RbMn4F13 (I-4)

The starting structure is that of KSb4F13 (I-4), with Sb replaced by Mn, and K replaced by Rb.

VASP relaxed the atoms and the lattice in PBE+U, with PBE PAW potentials (F, Mn_pv, Rb_sv), a 520 eV cutoff, Gaussian smearing of 0.05 eV, U = 3.9 eV on Mn d and 5×5×5 k-points along the computed cell's own vectors. r2SCAN was run once at that geometry, with no U, from the same starting spins. The spins are collinear and spin–orbit coupling is left out, so no moment has an orbital part. An atom's moment is the part within a sphere round it, so the atoms' moments needn't add up to the cell's. In a test, such moments on V to Ni lay typically 0.2 to 0.4 μB from measured ordered moments. In a test, a search of spin orders like the one below ended with antiparallel spins for three in four known antiferromagnets, and with parallel ones for seven in eight ferromagnets.

Computing times, on virtual CPUs of a shared Intel Xeon server
Method | k-points | Work | Runs | Total CPU time
PBE+U (VASP) | 5×5×5 | 1 cell of 18 atoms, relaxed | 7 | 6.6 h
r2SCAN (VASP) | 5×5×5 | 1 cell of 18 atoms, fixed geometry | 1 | 1.9 h
A total includes any relaxation, mostly from another method's geometry, and further runs for band edges, spin states, other properties or references, whose cells and meshes can differ.

A machine-learned potential finds that the relaxed structure, once disturbed, distorts and gains about 27 meV per atom or more. The atoms moved far, or the cell changed much in shape, as it relaxed. So its bonds may not be those of the starting structure. The PBE+U formation energy is against the pure elements, each relaxed by the same method but with no U on Mn. It includes the fitted corrections of Wang et al. (2021) that the Materials Project uses: −0.462 eV for each F and −1.668 eV for each Mn. In a test on known compounds, such values lay typically 0.05 eV per atom from measured enthalpies, and over 0.18 in one case of ten. It doesn't show whether the crystal is stable against other compounds.

The crystal is tetragonal (I-4). Its 18-atom cell in fractional coordinates:
a, b, c = 8.119, 8.119, 8.119 Å; α, β, γ = 94.82°, 94.82°, 146.31°
F 0.2147 0.6058 0.1978
F 0.9831 0.7853 0.3911
F 0.3942 0.592 0.6089
F 0.408 0.0169 0.8022
F 0.1398 0.8964 0.0997
F 0.25 0.75 0.5
F 0.9487 0.4124 0.7338
F 0.785 0.0513 0.4637
F 0.5876 0.3214 0.5363
F 0.6786 0.215 0.2662
F 0.7967 0.0401 0.9003
F 0.1036 0.2033 0.2434
F 0.9599 0.8602 0.7566
Mn 0.6564 0.9902 0.6852
Mn 0.0289 0.3436 0.3338
Mn 0.0098 0.695 0.6662
Mn 0.305 0.9711 0.3148
Rb 0.5 0.5 0

Spin moments in μB, in the same order of atoms:
PBE+U: 0.00 0.00 0.00 0.00 0.00 0.03 0.01 0.01 0.01 0.01 0.00 0.00 0.00 3.86 3.86 3.86 3.86 0.00
r2SCAN: 0.03 0.03 0.03 0.03 0.03 0.05 0.03 0.03 0.03 0.03 0.03 0.03 0.03 3.76 3.76 3.76 3.76 0.00

Property | Method and value
Net spin moment of the 18-atom cell | PBE+U gives 16.00 μB, r2SCAN gives 16.00 μB
Formation energy | PBE+U gives −2.715 eV/atom
Volume | PBE+U gives 15.79 Å³ per atom

In PBE+U the state given has parallel spins, and a gap at the computed k-points. Its spins started with sizes of 5 μB on Mn. The crystal was first relaxed from a start with parallel spins, and two other patterns of signs were then tried at that geometry. The first state is the one given. The nearest other had antiparallel spins that don't cancel, with a net moment of 8.00 μB for this cell, and lay 2 meV per atom of Mn above it. So small a difference leaves the true order open. The relaxation kept the symmetry of the atoms and their starting spins. Any distortions of under 0.02 Å were then averaged out.